Relaxed structures: InGa5AsSb5

In InGa5AsSb5, every Sb atom was replaced by P or Bi. Each began in the structure of InGa5AsSb5, and the atoms and the lattice relaxed within its symmetry.

InGa5AsP5 (P3m1), relaxed in r2SCAN (VASP):
{"group": "P3m1", "cell": {"a": 3.923, "c": 19.348}, "sites": [["As", "1a", 0, 0, 0.2191], ["Ga", "1a", 0, 0, 0.3449], ["Ga", "1a", 0, 0, 0.8286], ["Ga", "1b", "1/3", "2/3", 0.5059], ["Ga", "1b", "1/3", "2/3", 0.9901], ["Ga", "1c", "2/3", "1/3", 0.6673], ["In", "1c", "2/3", "1/3", 0.1609], ["P", "1a", 0, 0, 0.7066], ["P", "1b", "1/3", "2/3", 0.3838], ["P", "1b", "1/3", "2/3", 0.868], ["P", "1c", "2/3", "1/3", 0.0295], ["P", "1c", "2/3", "1/3", 0.5453]]}

InGa5AsP5 (P3m1), relaxed in PBEsol (VASP):
{"group": "P3m1", "cell": {"a": 3.913, "c": 19.302}, "sites": [["As", "1a", 0, 0, 0.2191], ["Ga", "1a", 0, 0, 0.345], ["Ga", "1a", 0, 0, 0.8287], ["Ga", "1b", "1/3", "2/3", 0.5061], ["Ga", "1b", "1/3", "2/3", 0.9901], ["Ga", "1c", "2/3", "1/3", 0.6674], ["In", "1c", "2/3", "1/3", 0.1604], ["P", "1a", 0, 0, 0.7066], ["P", "1b", "1/3", "2/3", 0.3839], ["P", "1b", "1/3", "2/3", 0.8679], ["P", "1c", "2/3", "1/3", 0.0294], ["P", "1c", "2/3", "1/3", 0.5454]]}

InGa5AsBi5 (P3m1), relaxed in PBEsol (VASP):
{"group": "P3m1", "cell": {"a": 4.448, "c": 21.779}, "sites": [["As", "1a", 0, 0, 0.2147], ["Bi", "1a", 0, 0, 0.7072], ["Bi", "1b", "1/3", "2/3", 0.3705], ["Bi", "1b", "1/3", "2/3", 0.8755], ["Bi", "1c", "2/3", "1/3", 0.0436], ["Bi", "1c", "2/3", "1/3", 0.5389], ["Ga", "1a", 0, 0, 0.3277], ["Ga", "1a", 0, 0, 0.833], ["Ga", "1b", "1/3", "2/3", 0.0012], ["Ga", "1b", "1/3", "2/3", 0.4958], ["Ga", "1c", "2/3", "1/3", 0.6644], ["In", "1c", "2/3", "1/3", 0.1775]]}

InGa5AsBi5 (P3m1), held on the lattice of InGa5AsSb5, relaxed in r2SCAN (VASP):
{"group": "P3m1", "cell": {"a": 4.337, "c": 21.216}, "sites": [["As", "1a", 0, 0, 0.2146], ["Bi", "1a", 0, 0, 0.7071], ["Bi", "1b", "1/3", "2/3", 0.3708], ["Bi", "1b", "1/3", "2/3", 0.8753], ["Bi", "1c", "2/3", "1/3", 0.0434], ["Bi", "1c", "2/3", "1/3", 0.5388], ["Ga", "1a", 0, 0, 0.3282], ["Ga", "1a", 0, 0, 0.8328], ["Ga", "1b", "1/3", "2/3", 0.0009], ["Ga", "1b", "1/3", "2/3", 0.4963], ["Ga", "1c", "2/3", "1/3", 0.6645], ["In", "1c", "2/3", "1/3", 0.1773]]}

InGa5AsBi5 (P3m1), held on the lattice of InGa5AsSb5, relaxed in PBEsol (VASP):
{"group": "P3m1", "cell": {"a": 4.324, "c": 21.145}, "sites": [["As", "1a", 0, 0, 0.2142], ["Bi", "1a", 0, 0, 0.7072], ["Bi", "1b", "1/3", "2/3", 0.3705], ["Bi", "1b", "1/3", "2/3", 0.8755], ["Bi", "1c", "2/3", "1/3", 0.0437], ["Bi", "1c", "2/3", "1/3", 0.5388], ["Ga", "1a", 0, 0, 0.328], ["Ga", "1a", 0, 0, 0.8329], ["Ga", "1b", "1/3", "2/3", 0.0013], ["Ga", "1b", "1/3", "2/3", 0.496], ["Ga", "1c", "2/3", "1/3", 0.6644], ["In", "1c", "2/3", "1/3", 0.1775]]}
